Relaxed structures: TaNbCSi

In TaNbCSi, every Ta atom was replaced by Ti or V. Each began in the structure of TaNbCSi, and the atoms and the lattice relaxed within its symmetry.

TaNbCSi (R3m), unstable to distortion according to a learned potential, relaxed in PBEsol (VASP):
{"group": "R3m", "cell": {"a": 3.129, "c": 19.635}, "sites": [["C", "3a", 0, 0, 0.7495], ["Nb", "3a", 0, 0, 0.4772], ["Si", "3a", 0, 0, 0.2505], ["Ta", "3a", 0, 0, 0.0228]]}

TaNbCSi (R3m), unstable to distortion according to a learned potential, relaxed in LDA (SIESTA):
{"group": "R3m", "cell": {"a": 3.121, "c": 19.419}, "sites": [["C", "3a", 0, 0, 0.7491], ["Nb", "3a", 0, 0, 0.4776], ["Si", "3a", 0, 0, 0.2507], ["Ta", "3a", 0, 0, 0.0226]]}

TiNbCSi (R3m), unstable to distortion according to a learned potential, relaxed in r2SCAN (VASP):
{"group": "R3m", "cell": {"a": 3.08, "c": 19.851}, "sites": [["C", "3a", 0, 0, 0.2532], ["Nb", "3a", 0, 0, 0.5219], ["Si", "3a", 0, 0, 0.7486], ["Ti", "3a", 0, 0, 0.9763]]}

TiNbCSi (R3m), unstable to distortion according to a learned potential, relaxed in LDA (SIESTA):
{"group": "R3m", "cell": {"a": 3.044, "c": 19.646}, "sites": [["C", "3a", 0, 0, 0.7467], ["Nb", "3a", 0, 0, 0.4781], ["Si", "3a", 0, 0, 0.2517], ["Ti", "3a", 0, 0, 0.0235]]}

VNbCSi (R3m), unstable to distortion according to a learned potential, relaxed in PBEsol (VASP):
{"group": "R3m", "cell": {"a": 3.008, "c": 19.344}, "sites": [["C", "3a", 0, 0, 0.7435], ["Nb", "3a", 0, 0, 0.4766], ["Si", "3a", 0, 0, 0.2552], ["V", "3a", 0, 0, 0.0247]]}

VNbCSi (R3m), unstable to distortion according to a learned potential, relaxed in LDA (SIESTA):
{"group": "R3m", "cell": {"a": 2.997, "c": 19.261}, "sites": [["C", "3a", 0, 0, 0.2567], ["Nb", "3a", 0, 0, 0.5231], ["Si", "3a", 0, 0, 0.7448], ["V", "3a", 0, 0, 0.9755]]}

VNbCSi (R3m), held on the lattice of TaNbCSi, relaxed in r2SCAN (VASP):
{"group": "R3m", "cell": {"a": 3.17, "c": 19.48}, "sites": [["C", "3a", 0, 0, 0.7441], ["Nb", "3a", 0, 0, 0.4747], ["Si", "3a", 0, 0, 0.2544], ["V", "3a", 0, 0, 0.0269]]}

VNbCSi (R3m), held on the lattice of TaNbCSi, relaxed in PBEsol (VASP):
{"group": "R3m", "cell": {"a": 3.129, "c": 19.636}, "sites": [["C", "3a", 0, 0, 0.7441], ["Nb", "3a", 0, 0, 0.4745], ["Si", "3a", 0, 0, 0.2543], ["V", "3a", 0, 0, 0.0271]]}

VNbCSi (R3m), held on the lattice of TaNbCSi, relaxed in LDA (SIESTA):
{"group": "R3m", "cell": {"a": 3.121, "c": 19.418}, "sites": [["C", "3a", 0, 0, 0.7439], ["Nb", "3a", 0, 0, 0.4749], ["Si", "3a", 0, 0, 0.2546], ["V", "3a", 0, 0, 0.0266]]}
